Na3AgC2O6 (P-6m2)

Na3AgC2O6 was built from Na2CO3 (P63/mmc) by replacing 25% of the Na by Ag in an ordered pattern.

The geometry is from r2SCAN (VASP, 520 eV cutoff) under symmetry constraints. Single-point runs followed with the hybrid HSE03 (VASP). Values from PBE (GPAW) and the machine-learned potential MACE-MPA-0+D3(BJ) follow a separate relaxation.

Computing times, on virtual CPUs of a shared server
Method | k-points | One run
r2SCAN (VASP) | 5×5×4 | not given
PBE (GPAW) | 5×5×4 | 2.6 min on 2 CPUs
HSE03 (VASP) | 3×3×2 | not given
MACE-MPA-0+D3(BJ) | n/a | under 1 s on 1 CPU
One run is the wall time to compute the 12-atom cell from scratch, at fixed geometry with those k-points, plus any analysis of its bands, orbitals and charges, which differs between methods.

A machine-learned potential finds that this structure, once disturbed, distorts and gains at least 23 meV per atom. The HSE03 k-mesh misses a band edge, which was reached by a step of 0.15 eV along the r2SCAN bands. The formation energy's elemental references include diamond-cubic C.

The crystal is hexagonal (P-6m2). Its primitive cell in extended XYZ format, in Å:
12
Lattice="5.2098 0 0 -2.6049 4.5119 0 0 0 6.1718" pbc="T T T"
C 2.605 1.504 1.543
C 0 3.008 4.629
O 2.605 2.794 1.543
O 0 1.716 4.629
O -1.119 3.654 4.629
O 1.487 0.859 1.543
O 3.723 0.859 1.543
O 1.119 3.654 4.629
Ag 0 3.008 1.543
Na 2.605 1.504 4.629
Na 0 0 3.106
Na 0 0 6.151

Method | Band gap (eV) | Formation energy (eV/atom) | Volume per atom (Å³) | Harmonic-mean electron mass (m_e)
r2SCAN | 2.12 | −1.620 | 12.09 | 0.519
HSE03 | 3.13 | n/a | n/a | n/a
PBE | 1.50 | −1.474 | 12.95 | 0.514
MACE-MPA-0+D3(BJ) | n/a | −1.653 | 12.63 | n/a

In r2SCAN the gap is indirect; the valence edge is mainly O p and Ag d; the conduction edge is mainly Ag s.

At 0 K, MACE-MPA-0+D3(BJ) finds it unstable against strain.